Relaxed structures: ZrSi5N8

One point defect at a time was put into ZrSi5N8: N vacancy (next to 2 Si); Si vacancy (site 2 of 2); O interstitial. The perfect cell has 28 atoms. Its lattice was held, and the atoms relaxed.

A neutral N vacancy (next to 2 Si) in ZrSi5N8 (I-4), 28-atom cell, spin-polarized, relaxed in LDA (VASP):
27
Lattice="0 0 -6.5499 0 -6.6582 0 -6.6582 0 0" pbc="T T T"
N -6.467 -6.407 -6.366
N -3.477 -0.249 -6.41
Zr -4.971 -3.328 -5.606
N -1.89 -4.743 -5.149
N -1.445 -1.793 -5.03
Si -3.269 -5.928 -4.925
Si -6.637 -0.715 -4.888
N -4.717 -5.059 -4.583
N -5.201 -1.603 -4.574
Si -1.647 -3.328 -4.106
N -0.186 -6.388 -3.502
Si -5.785 -5.068 -3.231
N -3.16 -3.127 -3.161
Si -4.169 -1.579 -3.174
N -0.136 -3.566 -3.149
Zr -1.972 -0.018 -2.587
N -4.678 -5.266 -1.836
N -5.262 -1.485 -1.762
Si -3.299 -4.089 -1.664
Si -0.015 -2.547 -1.666
N -1.908 -5.053 -1.405
N -1.406 -1.591 -1.393
Si -4.996 -0.033 -0.789
N -6.541 -3.601 -0.302
N -3.403 -3.058 -0.291
Si -0.87 -4.978 -0.031
Si -2.414 -1.68 -0.005

A neutral Si vacancy (site 2 of 2) in ZrSi5N8 (I-4), 28-atom cell, relaxed in LDA (VASP) (doubtful: the cell, or its vacuum, may be too small for this result):
27
Lattice="0 0 -6.5499 0 -6.6582 0 -6.6582 0 0" pbc="T T T"
N -6.531 -6.279 -6.515
N -3.487 -0.371 -6.515
Zr -5.009 -3.325 -5.363
N -1.851 -5.134 -5.147
N -1.508 -1.515 -5.147
Si -3.205 -6.149 -5.022
Si -0.154 -0.501 -5.022
N -4.607 -5.226 -4.692
N -5.411 -1.423 -4.692
N -0.181 -6.173 -3.572
N -3.178 -0.477 -3.572
Si -5.485 -5.189 -3.236
Si -4.532 -1.46 -3.236
N -5.764 -3.482 -2.964
N -4.253 -3.167 -2.964
Zr -1.68 -6.654 -2.309
N -4.571 -5.387 -1.775
N -5.447 -1.263 -1.775
Si -3.433 -4.076 -1.574
Si -6.584 -2.573 -1.574
N -1.871 -4.789 -1.475
N -1.489 -1.86 -1.475
Si -5.009 -6.654 -0.725
N -6.524 -3.516 -0.145
N -3.494 -3.133 -0.145
Si -0.926 -4.862 -0.007
Si -2.433 -1.787 -0.007

A neutral O interstitial in ZrSi5N8 (I-4), 28-atom cell, relaxed in LDA (VASP):
29
Lattice="0 0 -6.5499 0 -6.6582 0 -6.6582 0 0" pbc="T T T"
Si -1.055 -5.16 -6.494
Si -2.481 -1.64 -6.516
N -6.497 -6.488 -6.43
N -3.54 -0.192 -6.345
Zr -5.108 -3.334 -5.906
N -1.451 -1.815 -5.054
N -1.966 -4.9 -5.02
Si -3.42 -5.853 -4.918
Si -6.623 -0.802 -4.949
N -4.767 -4.872 -4.651
N -5.28 -1.805 -4.645
Si -1.714 -3.36 -4.168
N -6.629 -6.421 -3.592
N -3.312 -0.228 -3.607
Si -4.162 -1.645 -3.368
Si -5.773 -4.986 -3.284
N -3.148 -3.094 -3.155
N -0.305 -3.646 -3.139
Zr -1.65 -0.028 -2.552
N -4.897 -1.206 -1.879
N -4.811 -5.034 -1.763
Si -3.325 -4.049 -1.671
Si -0.396 -2.881 -1.588
N -2.037 -5.13 -1.367
N -1.493 -1.624 -1.373
O -5.529 -2.277 -1.254
Si -4.947 -6.501 -0.802
N -3.328 -3.076 -0.259
N -0.246 -3.746 -0.164
